Relaxed structures: Hf2TiN3

In Hf2TiN3, every Hf atom was replaced by Zr or Nb. Each began in the structure of Hf2TiN3, and the atoms and the lattice relaxed within its symmetry.

Hf2TiN3 (I4/mmm), relaxed in PBEsol (VASP):
{"group": "I4/mmm", "cell": {"a": 3.123, "c": 13.272}, "sites": [["Hf", "4e", 0, 0, 0.1603], ["N", "2a", 0, 0, 0], ["N", "4e", 0, 0, 0.3332], ["Ti", "2b", 0, 0, 0.5]]}

Nb2TiN3 (I4/mmm), held on the lattice of Hf2TiN3, relaxed in PBEsol (VASP):
{"group": "I4/mmm", "cell": {"a": 3.123, "c": 13.272}, "sites": [["N", "2a", 0, 0, 0], ["N", "4e", 0, 0, 0.338], ["Nb", "4e", 0, 0, 0.1679], ["Ti", "2b", 0, 0, 0.5]]}
